Computed properties of NaAg2NbS4 (I-42m)

This crystal was derived from NaAg2SbS4 (I-42m; itself made from KAg2SbS4 by substitution) by replacing Sb by Nb.

Method
The geometry is from LDA (VASP, 450 eV cutoff) under symmetry constraints. Single-point runs followed with the hybrid HSE06@PBE (GPAW). Values from the machine-learned potential SevenNet-l3i5 follow a separate relaxation.

Computing times, on virtual CPUs of a shared server
Method | k-points | One run
LDA (VASP) | 6×6×6 | not given
HSE06@PBE (GPAW) | 3×3×3 | 1.9 min on 2 CPUs
SevenNet-l3i5 | n/a | under 1 s on 1 CPU
One run is the wall time to compute the 8-atom cell from scratch, at fixed geometry with those k-points, plus any analysis of its bands, orbitals and charges, which differs between methods.

The formation energy's elemental references include the S8 molecule.

Properties
Property | Method and value
Band gap (eV) | LDA gives 0.72, HSE06@PBE gives 2.00
Formation energy (eV/atom) | LDA gives −0.696, SevenNet-l3i5 gives −0.652
Volume per atom (Å³) | LDA gives 22.79, SevenNet-l3i5 gives 25.53
Bulk modulus (GPa) | SevenNet-l3i5 gives 35
Harmonic-mean electron mass (m_e) | LDA gives 0.447
Harmonic-mean hole mass (m_e) | LDA gives 0.72

In LDA the gap is indirect; the valence edge is mainly S p and Ag d; the conduction edge is mainly Nb d.

Stability
At 0 K, SevenNet-l3i5 finds no imaginary vibration in a supercell of 64 atoms.

Structure
The crystal is tetragonal, I-42m (No. 121), with a = 5.962 Å, c = 10.261 Å. Its sites are Na 2a (0, 0, 0); S 8i (0.279, 0.279, 0.1276); Ag 4d (0, 1/2, 1/4); Nb 2b (0, 0, 1/2). Na has 4 S at 2.70 Å; Nb has 4 S at 2.27 Å; Ag has 4 S at 2.47 Å.